Computed properties of MgTlI3 (P21/m)

This crystal was modelled from CaTlI3 (P21/m) by replacing Ca by Mg.

We optimised the atoms and lattice with plane-wave r2SCAN+rVV10 in our DFT code, keeping the symmetry. We then ran the hybrid HSE06 (VASP) on the result. For comparison we relaxed it with rVV10 (our DFT code).

Computing times, on virtual CPUs of a shared AMD EPYC server
Method | k-points | One run
r2SCAN+rVV10 (our DFT code) | 3×5×3 | 37 s on 2 CPUs
r2SCAN+rVV10 (VASP) | 3×5×3 | not given
rVV10 (our DFT code) | 3×5×3 | 38 s on 1 CPU
r2SCAN+rVV10+SOC (our DFT code) | 3×5×3 | 51 s on 4 CPUs
HSE06 (VASP) | 2×3×2 | not given
DD-RSH-CAM (VASP) | 2×3×2 | not given
One run is the wall time to compute the 10-atom cell from scratch, at fixed geometry with those k-points, plus any analysis of its bands, orbitals and charges, which differs between methods. One run of DD-RSH-CAM (VASP) leaves out the run for its permittivity.

Spin-orbit coupling is left out of the properties listed below, though the crystal holds I and Tl. The formation energy's elemental references include the I2 molecule.

Property | Method and value
Band gap (eV) | r2SCAN+rVV10 gives 2.91, HSE06 gives 3.24, rVV10 gives 2.41
Formation energy (eV/atom) | r2SCAN+rVV10 gives −1.230, rVV10 gives −1.171
Volume per atom (Å³) | r2SCAN+rVV10 gives 36.85, rVV10 gives 37.46
Bulk modulus (GPa) | rVV10 gives 19

In r2SCAN+rVV10 the gap is indirect; the valence edge is mainly I p.

At 0 K, r2SCAN+rVV10 finds no imaginary vibration at the zone centre.

The crystal is monoclinic (P21/m). Its primitive cell in JSON:
{"lattice_angstrom": [[9.6009, 0.0, 0.4225], [0.0, 4.3351, 0.0], [-1.5833, 0.0, 8.7839]], "species": ["Mg", "Mg", "I", "I", "I", "I", "I", "I", "Tl", "Tl"], "fractional": [[0.3551, 0.75, 0.8392], [0.6449, 0.25, 0.1608], [0.0635, 0.75, 0.7305], [0.9365, 0.25, 0.2695], [0.5965, 0.75, 0.3637], [0.4035, 0.25, 0.6363], [0.6666, 0.75, 0.9349], [0.3334, 0.25, 0.0651], [0.1967, 0.75, 0.3761], [0.8033, 0.25, 0.6239]]}